Computed properties of Hf2TiRh3 (P4/mmm)

The starting structure is a calculated one from the Alexandria database (agm003435965).

r2SCAN: meta-GGA DFT (our DFT code), gave the structure
HSE06: hybrid DFT (our DFT code), at the r2SCAN geometry
PBEsol: plane-wave DFT (our DFT code), relaxed for itself
PET-MAD-S 1.6: machine-learned potential, relaxed for itself

Computing times, on virtual CPUs of a shared Intel Xeon server
Method | k-points | One run
r2SCAN (our DFT code) | 13×13×4 | 1.8 min on 1 CPU
r2SCAN (VASP) | 13×13×4 | not given
PBEsol (our DFT code) | 13×13×4 | 57 s on 1 CPU
OFR2 (VASP) | 13×13×4 | not given
r2SCAN+SOC (our DFT code) | 13×13×4 | 2.1 min on 2 CPUs
MS0 (VASP) | 13×13×4 | not given
HSE06 (our DFT code) | 12×12×4 | 94 s on 8 CPUs
PET-MAD-S 1.6 | n/a | under 1 s on 1 CPU
One run is the wall time to compute the 6-atom cell from scratch, at fixed geometry with those k-points, plus any analysis of its bands, orbitals and charges, which differs between methods.

HSE06 tends to make a metal's bands too wide and its moments too large, so a GGA is often nearer to measurement. The density of states is a broadened average over interpolated bands, and can be 20% or more from the value at the Fermi level itself.

Property | Method and value
Formation energy (eV/atom) | r2SCAN gives −0.839, PBEsol gives −0.784, PET-MAD-S 1.6 gives −0.840
Volume per atom (Å³) | r2SCAN gives 16.33, PBEsol gives 16.02, PET-MAD-S 1.6 gives 16.45
Bulk modulus (GPa) | PBEsol gives 197, PET-MAD-S 1.6 gives 163
Density of states at E_F (states/eV per atom) | r2SCAN gives 0.91, HSE06 gives 0.65, PBEsol gives 0.98
Shear modulus (GPa) | PBEsol gives 41, PET-MAD-S 1.6 gives 30
Debye temperature from elasticity (K) | PBEsol gives 245, PET-MAD-S 1.6 gives 211
Highest phonon at Γ (cm⁻¹) | PBEsol gives 234, PET-MAD-S 1.6 gives 230

It has no band gap in r2SCAN, and the states at the Fermi level are mainly Hf d, Rh d and Ti d. It has none in HSE06 either.

At 0 K, PBEsol finds no imaginary vibration at the zone centre, though PET-MAD-S 1.6 finds it unstable, with imaginary vibration in a supercell of 24 atoms (down to 69i cm⁻¹).

The crystal is tetragonal (P4/mmm). Its primitive cell in extended XYZ format, in Å:
6
Lattice="3.0868 0 0 0 3.0868 0 0 0 10.2834" pbc="T T T"
Ti 0 0 0
Rh 1.543 1.543 5.142
Rh 1.543 1.543 1.523
Rh 1.543 1.543 8.761
Hf 0 0 3.358
Hf 0 0 6.925